Relaxed structures: HfZrTiSiO8

Biaxial strain was applied to HfZrTiSiO8 in the (001) plane. Positive strain is tensile. Indices refer to the conventional cell of the ordered crystal (I-4m2). The atoms and the rest of the lattice relaxed, so that the only stress is the imposed one.

HfZrTiSiO8 (I-4m2), -0.8% biaxial strain in the (001) plane, relaxed in PBE (VASP):
{"group": "I-4m2", "cell": {"a": 6.69, "c": 6.248}, "sites": [["Hf", "2a", 0, 0, 0], ["O", "8i", 0, 0.1831, 0.3237], ["O", "8i", 0, 0.3058, 0.9489], ["Si", "2b", 0, 0, 0.5], ["Ti", "2d", 0, 0.5, 0.75], ["Zr", "2c", 0, 0.5, 0.25]]}

HfZrTiSiO8 (I-4m2), +0.8% biaxial strain in the (001) plane, relaxed in PBE (VASP):
{"group": "I-4m2", "cell": {"a": 6.798, "c": 6.182}, "sites": [["Hf", "2a", 0, 0, 0], ["O", "8i", 0, 0.1816, 0.3226], ["O", "8i", 0, 0.3062, 0.9493], ["Si", "2b", 0, 0, 0.5], ["Ti", "2d", 0, 0.5, 0.75], ["Zr", "2c", 0, 0.5, 0.25]]}

HfZrTiSiO8 (I-4m2), +1.6% biaxial strain in the (001) plane, relaxed in PBE (VASP):
{"group": "I-4m2", "cell": {"a": 6.852, "c": 6.152}, "sites": [["Hf", "2a", 0, 0, 0], ["O", "8i", 0, 0.1807, 0.3219], ["O", "8i", 0, 0.3066, 0.9496], ["Si", "2b", 0, 0, 0.5], ["Ti", "2d", 0, 0.5, 0.75], ["Zr", "2c", 0, 0.5, 0.25]]}

HfZrTiSiO8 (I-4m2), +1.6% biaxial strain in the (001) plane, other dimensions held, relaxed in PBE (VASP):
{"group": "I-4m2", "cell": {"a": 6.852, "c": 6.214}, "sites": [["Hf", "2a", 0, 0, 0], ["O", "8i", 0, 0.1807, 0.3223], ["O", "8i", 0, 0.3068, 0.9494], ["Si", "2b", 0, 0, 0.5], ["Ti", "2d", 0, 0.5, 0.75], ["Zr", "2c", 0, 0.5, 0.25]]}
